Crystal record: Mg2MnIr5B2 (P4/mbm)

The starting structure is Materials Project mp-1189623.

Method
VASP relaxed the atoms and the lattice in PBE, with PBE PAW potentials (B, Mg, Mn_pv, Ir), a 520 eV cutoff, Gaussian smearing of 0.1 eV and 3×3×9 k-points along the computed cell's own vectors. The spins are collinear and spin–orbit coupling is left out, so no moment has an orbital part. An atom's moment is the part within a sphere round it, so the atoms' moments needn't add up to the cell's. In a test, such moments on V to Ni lay typically 0.2 to 0.4 μB from measured ordered moments. In a test, a search of spin orders like the one below ended with antiparallel spins for three in four known antiferromagnets, and with parallel ones for seven in eight ferromagnets.

Computing times, on virtual CPUs of a shared Intel Xeon server
Method | k-points | Work | Runs | Total CPU time
PBE (VASP) | 3×3×9 | 1 cell of 20 atoms, relaxed | 5 | 50 min
A total includes any relaxation, mostly from another method's geometry, and further runs for band edges, spin states, other properties or references, whose cells and meshes can differ.

The PBE formation energy is against the pure elements, each relaxed by the same method, and has no fitted corrections. In a test on known compounds, such values lay typically 0.05 eV per atom from measured enthalpies, and over 0.18 in one case of ten. It doesn't show whether the crystal is stable against other compounds.

Structure
The crystal is tetragonal (P4/mbm). Its 20-atom cell in JSON:
{"lattice_angstrom": [[9.4361, 0.0, 0.0], [0.0, 9.4361, 0.0], [0.0, 0.0, 2.942]], "species": ["B", "B", "B", "B", "Mg", "Mg", "Mg", "Mg", "Mn", "Mn", "Ir", "Ir", "Ir", "Ir", "Ir", "Ir", "Ir", "Ir", "Ir", "Ir"], "fractional": [[0.6252, 0.1252, 0.0], [0.3748, 0.8748, 0.0], [0.1252, 0.3748, 0.0], [0.8748, 0.6252, 0.0], [0.8233, 0.3233, 0.0], [0.1767, 0.6767, 0.0], [0.3233, 0.1767, 0.0], [0.6767, 0.8233, 0.0], [0.5, 0.5, 0.0], [0.0, 0.0, 0.0], [0.5, 0.0, 0.5], [0.0, 0.5, 0.5], [0.7142, 0.5709, 0.5], [0.2858, 0.4291, 0.5], [0.2142, 0.9291, 0.5], [0.7858, 0.0709, 0.5], [0.4291, 0.7142, 0.5], [0.5709, 0.2858, 0.5], [0.0709, 0.2142, 0.5], [0.9291, 0.7858, 0.5]]}

Spin moments in μB, in the same order of atoms:
PBE: 0.00 0.00 0.00 0.00 0.00 0.00 0.00 0.00 2.92 −2.92 0.00 0.00 0.02 0.02 −0.02 −0.02 0.02 0.02 −0.02 −0.02

Results
Property | Method and value
Net spin moment of the 20-atom cell | PBE gives 0.00 μB
Formation energy | PBE gives −0.434 eV/atom
Volume | PBE gives 13.10 Å³ per atom

In PBE the state given has antiparallel spins that cancel, and no gap or one of under 0.1 eV. Its spins started with sizes of 4 μB on Mn. The crystal was first relaxed from a start with parallel spins, and one other pattern of signs was then tried at that geometry. That lay 19 meV per atom of Mn below the first state, so it was relaxed in its turn and is the one given. The first had parallel spins, with a net moment of 5.59 μB for this cell. An order that wasn't tried may lie lower. The relaxation kept the symmetry of the atoms and their starting spins. Any distortions of under 0.02 Å were then averaged out.